Relaxed structures: Li2TaSbO6

One point defect at a time was put into Li2TaSbO6: Li vacancy (site 1 of 2); Sb vacancy; Li interstitial. The perfect cell has 40 atoms. Its lattice was held, and the atoms relaxed.

A neutral Li interstitial in Li2TaSbO6 (R3), 40-atom cell, relaxed in PBEsol (VASP):
{"group": "R3", "cell": {"a": 10.282, "c": 13.688}, "sites": [["Li", "3a", 0, 0, 0.1665], ["Li", "3a", 0, 0, 0.316], ["Li", "3a", 0, 0, 0.7607], ["Li", "9b", 0.0028, 0.503, 0.2791], ["Li", "9b", 0.1651, 0.8315, 0.108], ["O", "9b", 0.0018, 0.6872, 0.2368], ["O", "9b", 0.0023, 0.1753, 0.2369], ["O", "9b", 0.0061, 0.3221, 0.7367], ["O", "9b", 0.0081, 0.816, 0.7353], ["O", "9b", 0.0119, 0.1645, 0.8996], ["O", "9b", 0.0129, 0.8555, 0.4078], ["O", "9b", 0.165, 0.1455, 0.071], ["O", "9b", 0.1729, 0.0211, 0.5739], ["Sb", "3a", 0, 0, 0.9824], ["Sb", "9b", 0.0061, 0.5035, 0.9951], ["Ta", "3a", 0, 0, 0.5036], ["Ta", "9b", 0.1666, 0.334, 0.8257]]}
